Co2PtPd (P4mm)

The starting structure is that of CoPt (P4/mmm), with 1/2 of the Pt replaced by Pd in one ordered arrangement.

We optimised the atoms and lattice with plane-wave PBE, keeping the symmetry. We then ran r2SCAN+rVV10 on the result. For comparison we relaxed it with the machine-learned potential SevenNet-l3i5.

Computing times, on virtual CPUs of a shared Intel Xeon (Granite Rapids) server
Method | k-points | One run
PBE | 11×11×1 | 2.1 min on 8 CPUs
r2SCAN+rVV10 | 11×11×1 | 7.1 min on 2 CPUs
SevenNet-l3i5 | n/a | 2 s on 1 CPU
One run is the wall time to compute the 12-atom cell from scratch, at fixed geometry with those k-points, plus any analysis of its bands, orbitals and charges, which differs between methods.

The density of states is a broadened average over interpolated bands, and can be 20% or more from the value at the Fermi level itself. Bulk Co2PtPd was computed with parallel spins. At its relaxed geometry under PBE, one antiparallel start ends about 170 meV per magnetic atom higher, and no other order was tried.

The crystal is tetragonal (P4mm). Its primitive cell in JSON:
{"lattice_angstrom": [[0.0, -1.8941, 1.8941], [0.0, 1.8941, 1.8941], [-22.4549, 0.0, 0.0]], "species": ["Co", "Co", "Co", "Co", "Co", "Co", "Pd", "Pd", "Pd", "Pt", "Pt", "Pt"], "fractional": [[0.0, 0.0, 0.9999], [0.0, 0.0, 0.1666], [0.0, 0.0, 0.3334], [0.0, 0.0, 0.5], [0.0, 0.0, 0.6666], [0.0, 0.0, 0.8335], [0.5, 0.5, 0.0836], [0.5, 0.5, 0.2496], [0.5, 0.5, 0.7501], [0.5, 0.5, 0.4162], [0.5, 0.5, 0.5837], [0.5, 0.5, 0.9167]]}

Property | PBE | SevenNet-l3i5 | r2SCAN+rVV10
Spin moment per atom (μB) | 1.12 | n/a | 1.23
Volume per atom (Å³) | 13.43 | 13.59 | n/a
Bulk modulus (GPa) | n/a | 176 | n/a
Density of states within 0.4 eV of E_F (states/eV per atom) | 1.21 | n/a | 0.88

It has no band gap in PBE, and the states at the Fermi level are mainly Co d.

At 0 K, SevenNet-l3i5 finds no imaginary vibration at the zone centre.